Relaxed structures: MoN

In MoN, one Mo atom in 16 (site 2 of 2) was replaced by V, Sn or W. All runs used one cell of 32 atoms, in which the atoms and the lattice relaxed.

V substituting for Mo (site 2 of 2) in MoN (P63mc), 1 in 16, relaxed in r2SCAN:
{"group": "P3m1", "cell": {"a": 5.725, "c": 11.231}, "sites": [["Mo", "1a", 0, 0, 0.4906], ["Mo", "1a", 0, 0, 0.7439], ["Mo", "1a", 0, 0, 0.9969], ["Mo", "3d", 0.0267, 0.5134, 0.9975], ["Mo", "3d", 0.0282, 0.5141, 0.4951], ["Mo", "3d", 0.514, 0.028, 0.7462], ["Mo", "3d", 0.514, 0.028, 0.2456], ["N", "1b", "1/3", "2/3", 0.3581], ["N", "1b", "1/3", "2/3", 0.8596], ["N", "1c", "2/3", "1/3", 0.1094], ["N", "1c", "2/3", "1/3", 0.6079], ["N", "3d", 0.164, 0.328, 0.128], ["N", "3d", 0.1667, 0.3335, 0.6234], ["N", "3d", 0.327, 0.1635, 0.3704], ["N", "3d", 0.3338, 0.1669, 0.8753], ["V", "1a", 0, 0, 0.2428]]}

V substituting for Mo (site 2 of 2) in MoN (P63mc), 1 in 16, relaxed in r2SCAN+rVV10:
{"group": "P3m1", "cell": {"a": 5.709, "c": 11.221}, "sites": [["Mo", "1a", 0, 0, 0.4909], ["Mo", "1a", 0, 0, 0.7441], ["Mo", "1a", 0, 0, 0.997], ["Mo", "3d", 0.0258, 0.5129, 0.9974], ["Mo", "3d", 0.0271, 0.5136, 0.495], ["Mo", "3d", 0.5135, 0.027, 0.7462], ["Mo", "3d", 0.5136, 0.0271, 0.2456], ["N", "1b", "1/3", "2/3", 0.3582], ["N", "1b", "1/3", "2/3", 0.8597], ["N", "1c", "2/3", "1/3", 0.1095], ["N", "1c", "2/3", "1/3", 0.608], ["N", "3d", 0.164, 0.3281, 0.128], ["N", "3d", 0.1668, 0.3336, 0.6233], ["N", "3d", 0.327, 0.1635, 0.3704], ["N", "3d", 0.3339, 0.1669, 0.8753], ["V", "1a", 0, 0, 0.2431]]}

Sn substituting for Mo (site 2 of 2) in MoN (P63mc), 1 in 16, relaxed in r2SCAN:
{"group": "P3m1", "cell": {"a": 5.751, "c": 11.418}, "sites": [["Mo", "1a", 0, 0, 0.5001], ["Mo", "1a", 0, 0, 0.7439], ["Mo", "1a", 0, 0, 0.9906], ["Mo", "3d", 0.0281, 0.5141, 0.4984], ["Mo", "3d", 0.0288, 0.5144, 0.9923], ["Mo", "3d", 0.5142, 0.0285, 0.246], ["Mo", "3d", 0.5144, 0.0288, 0.7456], ["N", "1b", "1/3", "2/3", 0.3583], ["N", "1b", "1/3", "2/3", 0.8554], ["N", "1c", "2/3", "1/3", 0.1073], ["N", "1c", "2/3", "1/3", 0.6096], ["N", "3d", 0.1674, 0.3348, 0.6265], ["N", "3d", 0.172, 0.3441, 0.1156], ["N", "3d", 0.3331, 0.1665, 0.8711], ["N", "3d", 0.3423, 0.1711, 0.3853], ["Sn", "1a", 0, 0, 0.2461]]}

Sn substituting for Mo (site 2 of 2) in MoN (P63mc), 1 in 16, relaxed in PBEsol:
{"group": "P3m1", "cell": {"a": 5.691, "c": 11.405}, "sites": [["Mo", "1a", 0, 0, 0.4994], ["Mo", "1a", 0, 0, 0.7441], ["Mo", "1a", 0, 0, 0.9905], ["Mo", "3d", 0.0118, 0.5059, 0.9927], ["Mo", "3d", 0.0206, 0.5103, 0.4987], ["Mo", "3d", 0.5094, 0.0187, 0.2462], ["Mo", "3d", 0.5099, 0.0199, 0.7458], ["N", "1b", "1/3", "2/3", 0.3617], ["N", "1b", "1/3", "2/3", 0.8599], ["N", "1c", "2/3", "1/3", 0.1115], ["N", "1c", "2/3", "1/3", 0.6125], ["N", "3d", 0.1672, 0.3345, 0.6255], ["N", "3d", 0.1729, 0.3459, 0.1134], ["N", "3d", 0.3323, 0.1661, 0.8696], ["N", "3d", 0.3444, 0.1722, 0.3842], ["Sn", "1a", 0, 0, 0.2456]]}

Sn substituting for Mo (site 2 of 2) in MoN (P63mc), 1 in 16, relaxed in r2SCAN+rVV10:
{"group": "P3m1", "cell": {"a": 5.734, "c": 11.407}, "sites": [["Mo", "1a", 0, 0, 0.5002], ["Mo", "1a", 0, 0, 0.7441], ["Mo", "1a", 0, 0, 0.9909], ["Mo", "3d", 0.0274, 0.5137, 0.4984], ["Mo", "3d", 0.0278, 0.5139, 0.9923], ["Mo", "3d", 0.5137, 0.0273, 0.2459], ["Mo", "3d", 0.514, 0.0279, 0.7456], ["N", "1b", "1/3", "2/3", 0.3584], ["N", "1b", "1/3", "2/3", 0.8555], ["N", "1c", "2/3", "1/3", 0.1072], ["N", "1c", "2/3", "1/3", 0.6095], ["N", "3d", 0.1674, 0.3348, 0.6265], ["N", "3d", 0.172, 0.344, 0.1159], ["N", "3d", 0.333, 0.1665, 0.8712], ["N", "3d", 0.3422, 0.1711, 0.3849], ["Sn", "1a", 0, 0, 0.2463]]}

W substituting for Mo (site 2 of 2) in MoN (P63mc), 1 in 16, relaxed in r2SCAN:
{"group": "P3m1", "cell": {"a": 5.733, "c": 11.295}, "sites": [["Mo", "1a", 0, 0, 0.4941], ["Mo", "1a", 0, 0, 0.7432], ["Mo", "1a", 0, 0, 0.9922], ["Mo", "3d", 0.0273, 0.5136, 0.9963], ["Mo", "3d", 0.0289, 0.5144, 0.4962], ["Mo", "3d", 0.5137, 0.0274, 0.2462], ["Mo", "3d", 0.5142, 0.0284, 0.7461], ["N", "1b", "1/3", "2/3", 0.3588], ["N", "1b", "1/3", "2/3", 0.8587], ["N", "1c", "2/3", "1/3", 0.1088], ["N", "1c", "2/3", "1/3", 0.6082], ["N", "3d", 0.1649, 0.3299, 0.1251], ["N", "3d", 0.1668, 0.3336, 0.6243], ["N", "3d", 0.3296, 0.1648, 0.3737], ["N", "3d", 0.3339, 0.1669, 0.8743], ["W", "1a", 0, 0, 0.2433]]}

W substituting for Mo (site 2 of 2) in MoN (P63mc), 1 in 16, relaxed in r2SCAN+rVV10:
{"group": "P3m1", "cell": {"a": 5.717, "c": 11.287}, "sites": [["Mo", "1a", 0, 0, 0.4942], ["Mo", "1a", 0, 0, 0.7434], ["Mo", "1a", 0, 0, 0.9925], ["Mo", "3d", 0.0264, 0.5132, 0.9962], ["Mo", "3d", 0.0279, 0.514, 0.4961], ["Mo", "3d", 0.5132, 0.0264, 0.2461], ["Mo", "3d", 0.5137, 0.0274, 0.7461], ["N", "1b", "1/3", "2/3", 0.3588], ["N", "1b", "1/3", "2/3", 0.8588], ["N", "1c", "2/3", "1/3", 0.1088], ["N", "1c", "2/3", "1/3", 0.6082], ["N", "3d", 0.1651, 0.3301, 0.125], ["N", "3d", 0.1669, 0.3337, 0.6243], ["N", "3d", 0.3298, 0.1649, 0.3738], ["N", "3d", 0.3339, 0.167, 0.8743], ["W", "1a", 0, 0, 0.2436]]}
